Computed properties of NaGeO (I4/mmm)

NaGeO was modelled from RbCO (I4/mmm) by replacing C by Ge, then replacing Rb by Na.

Method
r2SCAN: meta-GGA DFT (VASP), gave the structure
PBEsol: plane-wave DFT (VASP), relaxed for itself
MACE-MPA-0: machine-learned potential, relaxed for itself

Computing times, on virtual CPUs of a shared Intel Xeon server
Method | k-points | One run
r2SCAN (VASP) | 11×11×11 | 5.2 min on 1 CPU
PBEsol (VASP) | 11×11×11 | 1.9 min on 1 CPU
MVS (VASP) | 11×11×11 | 2.8 min on 2 CPUs
HSE06 (VASP) | 10×10×10 | 49 min on 16 CPUs
MACE-MPA-0 | n/a | under 1 s on 1 CPU
One run is the wall time to compute the 6-atom cell from scratch, at fixed geometry with those k-points, plus any analysis of its bands, orbitals and charges, which differs between methods. HSE06 (VASP) takes its exact exchange from every second k-point along each axis.

The cell's proportions changed by 25% as it relaxed. A machine-learned potential finds that this structure, once disturbed, distorts and gains at least 112 meV per atom. The density of states is a broadened average over interpolated bands, and can be 20% or more from the value at the Fermi level itself.

Structure
The crystal is tetragonal (I4/mmm). Its primitive cell in fractional coordinates:
a, b, c = 3.182, 3.182, 10.11 Å; α, β, γ = 99.05°, 80.95°, 90°
Ge 0.4114 0.5886 0.1772
Ge 0.5886 0.4114 0.8228
O 0.3208 0.6792 0.3584
O 0.6792 0.3208 0.6416
Na 0.2 0.8 0.5999
Na 0.8 0.2 0.4001

Properties
Method | Formation energy (eV/atom) | Volume per atom (Å³) | Density of states at E_F (states/eV per atom)
r2SCAN | −1.125 | 16.63 | 0.23
PBEsol | −1.044 | 16.20 | 0.24
MACE-MPA-0 | −1.142 | 19.67 | n/a

It has no band gap in r2SCAN, and the states at the Fermi level are mainly Ge p. It has none in HSE06 either.

Stability
At 0 K, MACE-MPA-0 finds almost no stiffness against one strain.